Magnetic moments of NbCo2P (I41/amd)

The starting structure is that of TiCu2P (I41/amd), with Cu replaced by Co, and Ti replaced by Nb.

VASP relaxed the atoms and the lattice in PBE, with PBE PAW potentials (P, Co, Nb_pv), a 520 eV cutoff, Gaussian smearing of 0.1 eV and 7×7×7 k-points along the computed cell's own vectors. The spins are collinear and spin–orbit coupling is left out, so no moment has an orbital part. An atom's moment is the part within a sphere round it, so the atoms' moments needn't add up to the cell's. In a test, such moments on V to Ni lay typically 0.2 to 0.4 μB from measured ordered moments. In a test, a search of spin orders like the one below ended with antiparallel spins for three in four known antiferromagnets, and with parallel ones for seven in eight ferromagnets.

Computing times, on virtual CPUs of a shared Intel Xeon server
Method | k-points | Work | Runs | Total CPU time
PBE (VASP) | 7×7×7 | 1 cell of 16 atoms, relaxed | 7 | 5 h
A total includes any relaxation, mostly from another method's geometry, and further runs for band edges, spin states, other properties or references, whose cells and meshes can differ.

The PBE formation energy is against the pure elements, each relaxed by the same method, and has no fitted corrections. In a test on known compounds, such values lay typically 0.05 eV per atom from measured enthalpies, and over 0.18 in one case of ten. It doesn't show whether the crystal is stable against other compounds.

Property | Method and value
Net spin moment of the 16-atom cell | PBE gives 0.01 μB
Formation energy | PBE gives −0.579 eV/atom
Volume | PBE gives 12.49 Å³ per atom

In PBE the state given has antiparallel spins that cancel, and no gap or one of under 0.1 eV. Its spins started with sizes of 2.5 μB on Co. The crystal was first relaxed from a start with parallel spins, and two other patterns of signs were then tried at that geometry. The lower lay 10 meV per atom of Co below the first state, so it was relaxed in its turn and is the one given. The first had parallel spins, with a net moment of 7.62 μB for this cell. So small a difference leaves the true order open. The relaxation kept the symmetry of the atoms and their starting spins. Any distortions of under 0.02 Å were then averaged out.

The crystal is tetragonal (I41/amd). Its 16-atom cell in extended XYZ format, in Å:
16
Lattice="0 -3.5423 0 -3.5423 0 0 1.7712 -1.7712 -15.9223" pbc="T T T"
P -1.771 -3.542 -14.223
P -1.771 -1.771 -9.661
P -1.771 -3.542 -1.699
P 0 -3.542 -6.262
Co -1.771 -3.542 -11.075
Co -1.771 -1.771 -12.809
Co 0 -3.542 -3.114
Co -1.771 -3.542 -4.848
Co -1.771 -1.771 -3.124
Co 0 -1.771 -4.837
Co 0 -3.542 -12.798
Co 0 -1.771 -11.085
Nb 0 -1.771 -15.01
Nb 0 -1.771 -0.913
Nb -1.771 -1.771 -7.048
Nb 0 -3.542 -8.874

Spin moments in μB, in the same order of atoms:
PBE: 0.01 0.01 −0.01 −0.01 −1.03 −1.03 1.03 1.03 1.04 1.04 −1.04 −1.04 −0.02 0.02 0.02 −0.02